Computed properties of WMoRu6 (P-6m2)

The starting structure is that of WRu3 (P6_3/mmc), with 1/2 of the W replaced by Mo in one ordered arrangement.

We optimised the atoms and lattice with plane-wave PBEsol in VASP, keeping the symmetry. For comparison we relaxed it with the machine-learned potential PET-OMat-S.

Computing times, on virtual CPUs of a shared server
Method | k-points | One run
PBEsol (VASP) | 9×9×9 | 3.2 min on 1 CPU
r2SCAN+rVV10 (VASP) | 9×9×9 | 4.5 min on 2 CPUs
PET-OMat-S | n/a | under 1 s on 1 CPU
One run is the wall time to compute the 8-atom cell from scratch, at fixed geometry with those k-points, plus any analysis of its bands, orbitals and charges, which differs between methods.

The density of states is a broadened average over interpolated bands, and can be 20% or more from the value at the Fermi level itself.

The crystal is hexagonal (P-6m2). Its primitive cell in fractional coordinates:
a, b, c = 5.441, 5.441, 4.316 Å; α, β, γ = 90°, 90°, 120°
Mo 0.3333 0.6667 0.5
Ru 0.8327 0.6655 0.5
Ru 0.3345 0.1673 0.5
Ru 0.8327 0.1673 0.5
Ru 0.4999 0.9998 0
Ru 0.0002 0.5001 0
Ru 0.4999 0.5001 0
W 0 0 0

At 0 K, PET-OMat-S finds no imaginary vibration in a supercell of 64 atoms.

Method | Formation energy (eV/atom) | Volume per atom (Å³) | Bulk modulus (GPa) | Density of states at E_F (states/eV per atom)
PBEsol | −0.061 | 13.83 | n/a | 1.01
PET-OMat-S | −0.064 | 14.29 | 257 | n/a

It has no band gap in PBEsol, and the states at the Fermi level are mainly Ru d.